Relaxed structures: Nb2CSSe

Sheets with different numbers of (0001) layers were taken from layered Nb2CSSe, stacked as in the bulk. Each sheet stands free in vacuum, and its atoms and in-plane lattice relaxed.

Nb2CSSe (P3m1), relaxed in r2SCAN+D3(BJ) (our DFT code):
{"group": "P3m1", "cell": {"a": 3.293, "c": 8.809}, "sites": [["C", "1a", 0, 0, 0.123], ["Nb", "1b", "1/3", "2/3", 0.9871], ["Nb", "1c", "2/3", "1/3", 0.2539], ["S", "1c", "2/3", "1/3", 0.8046], ["Se", "1b", "1/3", "2/3", 0.4586]]}

A sheet of Nb2CSSe (P3m1), 1 layer, relaxed in r2SCAN+D3(BJ) (our DFT code):
5
Lattice="3.2955 0 0 -1.6478 2.854 0 0 0 18.8466" pbc="T T F"
S 0 1.903 6.537
Nb 0 0 8.146
C 1.648 0.951 9.342
Nb 0 1.903 10.493
Se 0 0 12.301

A sheet of Nb2CSSe (P3m1), 1 layer, relaxed in rVV10 (VASP):
5
Lattice="3.3309 0 0 -1.6654 2.8846 0 0 0 18.8466" pbc="T T F"
S 0 1.923 6.5
Nb 0 0 8.132
C 1.665 0.962 9.34
Nb 0 1.923 10.496
Se 0 0 12.351

A sheet of Nb2CSSe (P3m1), 2 layers, relaxed in r2SCAN+D3(BJ) (our DFT code):
10
Lattice="3.2946 0 0 -1.6473 2.8532 0 0 0 27.7448" pbc="T T F"
S 0 1.902 6.587
Nb 0 0 8.195
C 1.647 0.951 9.391
Nb 0 1.902 10.546
Se 0 0 12.349
S 0 1.902 15.387
Nb 0 0 16.995
C 1.647 0.951 18.191
Nb 0 1.902 19.338
Se 0 0 21.147

A sheet of Nb2CSSe (P3m1), 2 layers, relaxed in rVV10 (VASP):
10
Lattice="3.3316 0 0 -1.6658 2.8853 0 0 0 27.7448" pbc="T T F"
S 0 1.924 6.495
Nb 0 0 8.125
C 1.666 0.962 9.334
Nb 0 1.924 10.494
Se 0 0 12.346
S 0 1.924 15.403
Nb 0 0 17.037
C 1.666 0.962 18.244
Nb 0 1.924 19.398
Se 0 0 21.252

A sheet of Nb2CSSe (P3m1), 3 layers, relaxed in r2SCAN+D3(BJ) (our DFT code):
15
Lattice="3.2942 0 0 -1.6471 2.8528 0 0 0 36.6429" pbc="T T F"
S 0 1.902 6.636
Nb 0 0 8.245
C 1.647 0.951 9.441
Nb 0 1.902 10.596
Se 0 0 12.4
S 0 1.902 15.438
Nb 0 0 17.045
C 1.647 0.951 18.241
Nb 0 1.902 19.392
Se 0 0 21.196
S 0 1.902 24.235
Nb 0 0 25.843
C 1.647 0.951 27.039
Nb 0 1.902 28.186
Se 0 0 29.995

A sheet of Nb2CSSe (P3m1), 3 layers, relaxed in rVV10 (VASP):
15
Lattice="3.3319 0 0 -1.6659 2.8855 0 0 0 36.6429" pbc="T T F"
S 0 1.924 6.49
Nb 0 0 8.12
C 1.666 0.962 9.329
Nb 0 1.924 10.489
Se 0 0 12.341
S 0 1.924 15.399
Nb 0 0 17.03
C 1.666 0.962 18.239
Nb 0 1.924 19.396
Se 0 0 21.248
S 0 1.924 24.306
Nb 0 0 25.939
C 1.666 0.962 27.146
Nb 0 1.924 28.3
Se 0 0 30.154
